Relaxed structures: Nb2Te

Films of Nb2Te were cut with (001) or (110) faces. Each has the bulk's composition, and bare surfaces. The in-plane lattice was held at the bulk's, and all atoms relaxed.

Nb2Te (C2/m), relaxed in r2SCAN:
{"group": "C2/m", "cell": {"a": 14.715, "b": 3.561, "c": 9.593, "beta": 91.97}, "sites": [["Nb", "4i", 0.0867, 0, 0.4173], ["Nb", "4i", 0.0902, 0.5, 0.6392], ["Nb", "4i", 0.2166, 0, 0.1351], ["Nb", "4i", 0.2422, 0.5, 0.3793], ["Te", "4i", 0.0729, 0.5, 0.1899], ["Te", "4i", 0.1372, 0, 0.8631]]}

Nb2Te (C2/m), relaxed in PBEsol:
{"group": "C2/m", "cell": {"a": 14.498, "b": 3.511, "c": 9.507, "beta": 91.93}, "sites": [["Nb", "4i", 0.0868, 0, 0.4134], ["Nb", "4i", 0.089, 0.5, 0.638], ["Nb", "4i", 0.2172, 0, 0.133], ["Nb", "4i", 0.2426, 0.5, 0.3797], ["Te", "4i", 0.0717, 0.5, 0.185], ["Te", "4i", 0.135, 0, 0.8633]]}

The (001) surface of Nb2Te (C2/m), 9.5 Å film, relaxed in r2SCAN:
12
Lattice="3.5612 0 0 -1.7806 7.358 0 0 0 19.9723" pbc="T T F"
Te 0 2.116 6.417
Te 0 6.393 6.847
Nb 1.781 4.208 6.917
Nb 1.781 1.343 8.688
Nb 0 3.847 8.897
Nb 1.781 6.286 9.099
Nb 0 1.402 10.873
Nb 1.781 3.842 11.075
Nb 0 6.346 11.284
Te 1.781 1.295 13.125
Nb 0 3.48 13.055
Te 1.781 5.572 13.555

The (001) surface of Nb2Te (C2/m), 9.5 Å film, relaxed in PBEsol:
12
Lattice="3.5114 0 0 -1.7557 7.2491 0 0 0 19.9723" pbc="T T F"
Te 0 2.06 6.445
Te 0 6.334 6.848
Nb 1.756 4.156 6.907
Nb 1.756 1.326 8.707
Nb 0 3.79 8.894
Nb 1.756 6.19 9.092
Nb 0 1.385 10.881
Nb 1.756 3.784 11.078
Nb 0 6.249 11.265
Te 1.756 1.241 13.125
Nb 0 3.419 13.066
Te 1.756 5.514 13.527

The (110) surface of Nb2Te (C2/m), 10.2 Å film, relaxed in r2SCAN:
36
Lattice="9.5927 -0.0011 0 -0.2514 7.5663 0 0 0 22.6461" pbc="T T F"
Te 8.251 2.591 6.3
Te 5.591 6.519 6.337
Nb 4.059 1.376 6.733
Nb 1.57 3.125 7.01
Nb 5.692 3.628 7.248
Nb 3.306 5.946 7.86
Te 1.692 0.594 7.978
Nb 6.097 1.055 8.271
Nb 3.523 3.051 8.868
Nb 8.051 3.565 8.885
Te 1.04 4.799 9.07
Nb 5.46 5.556 9.254
Nb 3.837 0.385 9.927
Te 8.266 1.083 10.025
Nb 1.196 2.272 10.349
Nb 5.849 2.841 10.532
Nb 3.247 5.059 11.045
Te 7.642 5.287 11.02
Te 1.448 7.327 11.626
Nb 5.843 7.555 11.602
Nb 3.492 2.206 12.114
Nb 8.145 2.776 12.297
Te 1.075 3.965 12.621
Nb 5.505 4.662 12.719
Nb 3.63 7.058 13.392
Te 8.302 0.248 13.576
Nb 1.29 1.483 13.761
Nb 5.818 1.996 13.778
Nb 3.244 3.993 14.375
Te 7.65 4.454 14.668
Nb 5.785 6.668 14.786
Nb 3.649 1.419 15.398
Nb 7.772 1.923 15.637
Nb 5.283 3.671 15.913
Te 1.09 2.457 16.346
Te 3.499 6.095 16.309

The (110) surface of Nb2Te (C2/m), 10.2 Å film, relaxed in PBEsol:
36
Lattice="9.5064 0.0026 0 -0.2463 7.4546 0 0 0 22.6461" pbc="T T F"
Te 8.056 2.35 6.437
Te 5.537 6.412 6.401
Nb 3.937 1.351 6.827
Nb 1.291 2.994 7.141
Nb 5.584 3.596 7.347
Nb 3.287 5.894 7.929
Te 1.585 0.505 8.037
Nb 6.01 1.026 8.326
Nb 3.453 3.033 8.885
Nb 8.077 3.498 8.926
Te 1.031 4.779 9.123
Nb 5.46 5.48 9.311
Nb 3.756 0.402 9.951
Te 8.178 1.035 10.05
Nb 1.147 2.242 10.336
Nb 5.786 2.815 10.532
Nb 3.226 4.981 11.035
Te 7.631 5.227 11.034
Te 1.382 7.205 11.612
Nb 5.787 7.45 11.611
Nb 3.474 2.162 12.114
Nb 8.113 2.734 12.31
Te 1.082 3.942 12.597
Nb 5.503 4.575 12.695
Nb 3.553 6.951 13.335
Te 8.229 0.198 13.523
Nb 1.183 1.479 13.72
Nb 5.806 1.944 13.761
Nb 3.25 3.951 14.32
Te 7.675 4.472 14.609
Nb 5.726 6.537 14.717
Nb 3.675 1.38 15.299
Nb 7.969 1.983 15.505
Nb 5.323 3.625 15.819
Te 1.203 2.626 16.209
Te 3.476 6.019 16.245
